Relaxed structures: Al2B3N4P

Hydrostatic pressure was applied to Al2B3N4P. The atoms and the lattice relaxed at each pressure.

Al2B3N4P (Cm), unstable to distortion according to a learned potential, relaxed in rev-vdW-DF2 (VASP):
{"group": "Cm", "cell": {"a": 22.438, "b": 2.89, "c": 3.443, "beta": 94.61}, "sites": [["Al", "2a", 0.2029, 0, 0.9508], ["Al", "2a", 0.3926, 0, 0.729], ["B", "2a", 0.0822, 0.5, 0.2914], ["B", "2a", 0.3086, 0.5, 0.1636], ["B", "2a", 0.4947, 0.5, 0.9952], ["N", "2a", 0.0249, 0.5, 0.0935], ["N", "2a", 0.2502, 0.5, 0.99], ["N", "2a", 0.3422, 0, 0.2341], ["N", "2a", 0.4385, 0.5, 0.7928], ["P", "2a", 0.1307, 0, 0.4164]]}

Al2B3N4P (Cm), at 1.5 GPa, relaxed in rev-vdW-DF2 (VASP):
{"group": "Cm", "cell": {"a": 22.153, "b": 2.883, "c": 3.412, "beta": 93.1}, "sites": [["Al", "2a", 0.1072, 0.5, 0.2734], ["Al", "2a", 0.2969, 0.5, 0.0539], ["B", "2a", 0.0052, 0, 0.0056], ["B", "2a", 0.1915, 0, 0.8325], ["B", "2a", 0.4184, 0, 0.701], ["N", "2a", 0.0608, 0, 0.2157], ["N", "2a", 0.1581, 0.5, 0.7607], ["N", "2a", 0.2491, 0, 0.0192], ["N", "2a", 0.4753, 0, 0.9056], ["P", "2a", 0.3701, 0.5, 0.5757]]}

Al2B3N4P (Cm), at 3 GPa, relaxed in rev-vdW-DF2 (VASP):
{"group": "Cm", "cell": {"a": 21.916, "b": 2.876, "c": 3.384, "beta": 91.86}, "sites": [["Al", "2a", 0.1071, 0.5, 0.2754], ["Al", "2a", 0.2967, 0.5, 0.0582], ["B", "2a", 0.0052, 0, 0.0057], ["B", "2a", 0.1915, 0, 0.8292], ["B", "2a", 0.4191, 0, 0.6945], ["N", "2a", 0.0601, 0, 0.2228], ["N", "2a", 0.1583, 0.5, 0.7566], ["N", "2a", 0.2484, 0, 0.027], ["N", "2a", 0.4754, 0, 0.9045], ["P", "2a", 0.3707, 0.5, 0.5694]]}

Al2B3N4P (Cm), at 4.5 GPa, relaxed in rev-vdW-DF2 (VASP):
{"group": "Cm", "cell": {"a": 21.717, "b": 2.87, "c": 3.359, "beta": 90.83}, "sites": [["Al", "2a", 0.107, 0.5, 0.2766], ["Al", "2a", 0.2964, 0.5, 0.0627], ["B", "2a", 0.0052, 0, 0.0053], ["B", "2a", 0.1916, 0, 0.8259], ["B", "2a", 0.4196, 0, 0.6891], ["N", "2a", 0.0596, 0, 0.2285], ["N", "2a", 0.1585, 0.5, 0.753], ["N", "2a", 0.2478, 0, 0.0339], ["N", "2a", 0.4756, 0, 0.9035], ["P", "2a", 0.3711, 0.5, 0.5649]]}

Al2B3N4P (Cm), at 6 GPa, relaxed in rev-vdW-DF2 (VASP):
{"group": "Cm", "cell": {"a": 21.547, "b": 2.865, "c": 3.335, "beta": 90.04}, "sites": [["Al", "2a", 0.1069, 0.5, 0.7226], ["Al", "2a", 0.2962, 0.5, 0.9332], ["B", "2a", 0.0052, 0, 0.9952], ["B", "2a", 0.1918, 0, 0.1773], ["B", "2a", 0.42, 0, 0.3156], ["N", "2a", 0.0592, 0, 0.7668], ["N", "2a", 0.1588, 0.5, 0.2503], ["N", "2a", 0.2472, 0, 0.96], ["N", "2a", 0.4757, 0, 0.0973], ["P", "2a", 0.3715, 0.5, 0.4386]]}
